Crystal record: Ba2SrTlO (P4/mmm)

This crystal was modelled from Ba2SrInO (P4/mmm) by replacing In by Tl.

How was it computed?
Structure relaxed by r2SCAN in our DFT code. Relaxed separately: the hybrid HSE06 (our DFT code), PBEsol (our DFT code) and the machine-learned potential MACE-MPA-0.

Computing times, on virtual CPUs of a shared AMD EPYC server
Method | k-points | One run
r2SCAN (our DFT code) | 7×7×7 | 34 s on 1 CPU
r2SCAN (VASP) | 7×7×7 | not given
PBEsol (our DFT code) | 7×7×7 | 26 s on 1 CPU
MS-PBEl (VASP) | 7×7×7 | not given
LAK (VASP) | 7×7×7 | not given
HSEsol (our DFT code) | 6×6×6 | 29 s on 4 CPUs
HSE06 (our DFT code) | 6×6×6 | 30 s on 4 CPUs
MACE-MPA-0 | n/a | under 1 s on 1 CPU
One run is the wall time to compute the 5-atom cell from scratch, at fixed geometry with those k-points, plus any analysis of its bands, orbitals and charges, which differs between methods.

HSE06 tends to make a metal's bands too wide and its moments too large, so a GGA is often nearer to measurement. The density of states is a broadened average over interpolated bands, and can be 20% or more from the value at the Fermi level itself.

Where are the atoms?
data_Ba2SrTlO
_symmetry_space_group_name_H-M 'P4/mmm'
_symmetry_Int_Tables_number 123
_cell_length_a 5.573
_cell_length_b 5.573
_cell_length_c 5.079
_cell_angle_alpha 90
_cell_angle_beta 90
_cell_angle_gamma 90
loop_
_atom_site_label
_atom_site_fract_x
_atom_site_fract_y
_atom_site_fract_z
O1 0 0 0.5
Sr1 0 0 0
Tl1 0.5 0.5 0
Ba1 0 0.5 0.5

What is known of its stability?
At 0 K, PBEsol finds no imaginary vibration at the zone centre, though MACE-MPA-0 finds a vibration that is very soft or unstable.

What does the calculation predict?
Property | r2SCAN | HSE06 | PBEsol | MACE-MPA-0
Formation energy (eV/atom) | −1.391 | −1.267 | −1.297 | −1.262
Volume per atom (Å³) | 31.55 | 31.81 | 30.24 | 32.45
Bulk modulus (GPa) | 36 | 33 | 37 | 35
Density of states at E_F (states/eV per atom) | 0.64 | 0.49 | 0.68 | n/a
Shear modulus (GPa) | 21 | 21 | 21 | 20
Debye temperature from elasticity (K) | 194 | 194 | 195 | 192
Highest phonon at Γ (cm⁻¹) | n/a | 240 | 223 | 189

It has no band gap in r2SCAN. It has none in HSEsol or HSE06 either.